Relaxed structures: YbGa

Films of YbGa with (110) faces were cut to different thicknesses. Each has the bulk's composition, and bare surfaces. The in-plane lattice was held at the bulk's, and all atoms relaxed.

YbGa (Pm-3m), relaxed in PBEsol (VASP):
{"group": "Pm-3m", "cell": {"a": 3.517}, "sites": [["Ga", "1b", 0.5, 0.5, 0.5], ["Yb", "1a", 0, 0, 0]]}

The (110) surface of YbGa (Pm-3m), 5.0 Å film, relaxed in r2SCAN (VASP):
4
Lattice="3.5502 0 0 0 5.0207 0 0 0 15.489" pbc="T T F"
Yb 0 2.51 6.283
Ga 1.775 0 6.772
Ga 1.775 2.51 8.717
Yb 0 0 9.206

The (110) surface of YbGa (Pm-3m), 5.0 Å film, relaxed in PBEsol (VASP):
4
Lattice="3.5169 0 0 0 4.9737 0 0 0 15.489" pbc="T T F"
Yb 0 2.487 6.236
Ga 1.758 0 6.839
Ga 1.758 2.487 8.65
Yb 0 0 9.253

The (110) surface of YbGa (Pm-3m), 7.5 Å film, relaxed in r2SCAN (VASP):
6
Lattice="3.5502 0 0 0 5.0207 0 0 0 17.978" pbc="T T F"
Yb 0 2.51 6.443
Ga 1.775 0 6.549
Yb 0 0 8.989
Ga 1.775 2.51 8.989
Ga 1.775 0 11.429
Yb 0 2.51 11.535

The (110) surface of YbGa (Pm-3m), 7.5 Å film, relaxed in PBEsol (VASP):
6
Lattice="3.5169 0 0 0 4.9737 0 0 0 17.978" pbc="T T F"
Yb 0 2.487 6.463
Ga 1.758 0 6.587
Yb 0 0 8.989
Ga 1.758 2.487 8.989
Ga 1.758 0 11.391
Yb 0 2.487 11.515

The (110) surface of YbGa (Pm-3m), 10.0 Å film, relaxed in r2SCAN (VASP):
8
Lattice="3.5502 0 0 0 5.0207 0 0 0 20.467" pbc="T T F"
Yb 0 2.51 6.225
Ga 1.775 0 6.678
Ga 1.775 2.51 8.658
Yb 0 0 9.155
Yb 0 2.51 11.312
Ga 1.775 0 11.809
Ga 1.775 2.51 13.789
Yb 0 0 14.242

The (110) surface of YbGa (Pm-3m), 10.0 Å film, relaxed in PBEsol (VASP):
8
Lattice="3.5169 0 0 0 4.9737 0 0 0 20.467" pbc="T T F"
Yb 0 2.487 6.234
Ga 1.758 0 6.73
Ga 1.758 2.487 8.659
Yb 0 0 9.176
Yb 0 2.487 11.291
Ga 1.758 0 11.808
Ga 1.758 2.487 13.737
Yb 0 0 14.233

The (110) surface of YbGa (Pm-3m), 12.4 Å film, relaxed in r2SCAN (VASP):
10
Lattice="3.5502 0 0 0 5.0207 0 0 0 22.956" pbc="T T F"
Yb 0 2.51 6.323
Ga 1.775 0 6.576
Ga 1.775 2.51 8.778
Yb 0 0 9.022
Ga 1.775 0 11.478
Yb 0 2.51 11.478
Yb 0 0 13.934
Ga 1.775 2.51 14.178
Ga 1.775 0 16.38
Yb 0 2.51 16.633

The (110) surface of YbGa (Pm-3m), 12.4 Å film, relaxed in PBEsol (VASP):
10
Lattice="3.5169 0 0 0 4.9737 0 0 0 22.956" pbc="T T F"
Yb 0 2.487 6.379
Ga 1.758 0 6.64
Ga 1.758 2.487 8.822
Yb 0 0 9.046
Ga 1.758 0 11.478
Yb 0 2.487 11.478
Yb 0 0 13.91
Ga 1.758 2.487 14.134
Ga 1.758 0 16.316
Yb 0 2.487 16.577
